Relaxed structures: SrAuSi3

Biaxial strain was applied to SrAuSi3 in the (001) plane. Positive strain is tensile. Indices refer to the conventional cell of the ordered crystal (I4mm). The atoms and the rest of the lattice relaxed, so that the only stress is the imposed one.

SrAuSi3 (I4mm), relaxed in revPBE+D3(BJ) (GPAW):
{"group": "I4mm", "cell": {"a": 4.343, "c": 9.92}, "sites": [["Au", "2a", 0, 0, 0.3709], ["Si", "2a", 0, 0, 0.6204], ["Si", "4b", 0, 0.5, 0.2427], ["Sr", "2a", 0, 0, 0.0007]]}

SrAuSi3 (I4mm), relaxed in PBE+D4 (CP2K):
{"group": "I4mm", "cell": {"a": 4.38, "c": 9.882}, "sites": [["Au", "2a", 0, 0, 0.3683], ["Si", "2a", 0, 0, 0.6206], ["Si", "4b", 0, 0.5, 0.2437], ["Sr", "2a", 0, 0, 0.0013]]}

SrAuSi3 (I4mm), +0.75% biaxial strain in the (001) plane, relaxed in PBEsol (our DFT code):
{"group": "I4mm", "cell": {"a": 4.413, "c": 9.831}, "sites": [["Au", "2a", 0, 0, 0.3666], ["Si", "2a", 0, 0, 0.6199], ["Si", "4b", 0, 0.5, 0.2446], ["Sr", "2a", 0, 0, 0.0017]]}

SrAuSi3 (I4mm), +0.75% biaxial strain in the (001) plane, relaxed in revPBE+D3(BJ) (GPAW):
{"group": "I4mm", "cell": {"a": 4.376, "c": 9.851}, "sites": [["Au", "2a", 0, 0, 0.3698], ["Si", "2a", 0, 0, 0.6213], ["Si", "4b", 0, 0.5, 0.243], ["Sr", "2a", 0, 0, 0.0004]]}

SrAuSi3 (I4mm), +1.5% biaxial strain in the (001) plane, relaxed in PBEsol (our DFT code):
{"group": "I4mm", "cell": {"a": 4.446, "c": 9.763}, "sites": [["Au", "2a", 0, 0, 0.3656], ["Si", "2a", 0, 0, 0.6209], ["Si", "4b", 0, 0.5, 0.2449], ["Sr", "2a", 0, 0, 0.0013]]}

SrAuSi3 (I4mm), +1.5% biaxial strain in the (001) plane, relaxed in revPBE+D3(BJ) (GPAW):
{"group": "I4mm", "cell": {"a": 4.408, "c": 9.78}, "sites": [["Au", "2a", 0, 0, 0.3687], ["Si", "2a", 0, 0, 0.6223], ["Si", "4b", 0, 0.5, 0.2432], ["Sr", "2a", 0, 0, 0.0001]]}

SrAuSi3 (I4mm), +1.5% biaxial strain in the (001) plane, relaxed in r2SCAN (our DFT code):
{"group": "I4mm", "cell": {"a": 4.474, "c": 9.854}, "sites": [["Au", "2a", 0, 0, 0.3649], ["Si", "2a", 0, 0, 0.6213], ["Si", "4b", 0, 0.5, 0.2451], ["Sr", "2a", 0, 0, 0.0011]]}

SrAuSi3 (I4mm), +2.25% biaxial strain in the (001) plane, relaxed in PBEsol (our DFT code):
{"group": "I4mm", "cell": {"a": 4.478, "c": 9.697}, "sites": [["Au", "2a", 0, 0, 0.3646], ["Si", "2a", 0, 0, 0.622], ["Si", "4b", 0, 0.5, 0.245], ["Sr", "2a", 0, 0, 0.0008]]}

SrAuSi3 (I4mm), +2.25% biaxial strain in the (001) plane, relaxed in revPBE+D3(BJ) (GPAW):
{"group": "I4mm", "cell": {"a": 4.441, "c": 9.712}, "sites": [["Au", "2a", 0, 0, 0.3677], ["Si", "2a", 0, 0, 0.6234], ["Si", "4b", 0, 0.5, 0.2434], ["Sr", "2a", 0, 0, 0.9996]]}

SrAuSi3 (I4mm), +2.25% biaxial strain in the (001) plane, relaxed in PBE+D4 (CP2K):
{"group": "I4mm", "cell": {"a": 4.479, "c": 9.682}, "sites": [["Au", "2a", 0, 0, 0.3653], ["Si", "2a", 0, 0, 0.6237], ["Si", "4b", 0, 0.5, 0.2443], ["Sr", "2a", 0, 0, 0]]}

SrAuSi3 (I4mm), +2.25% biaxial strain in the (001) plane, other dimensions held, relaxed in PBEsol (our DFT code):
{"group": "I4mm", "cell": {"a": 4.478, "c": 9.898}, "sites": [["Au", "2a", 0, 0, 0.3651], ["Si", "2a", 0, 0, 0.6206], ["Si", "4b", 0, 0.5, 0.2451], ["Sr", "2a", 0, 0, 0.0016]]}

SrAuSi3 (I4mm), +2.25% biaxial strain in the (001) plane, other dimensions held, relaxed in revPBE+D3(BJ) (GPAW):
{"group": "I4mm", "cell": {"a": 4.441, "c": 9.92}, "sites": [["Au", "2a", 0, 0, 0.3685], ["Si", "2a", 0, 0, 0.622], ["Si", "4b", 0, 0.5, 0.2434], ["Sr", "2a", 0, 0, 0.0002]]}
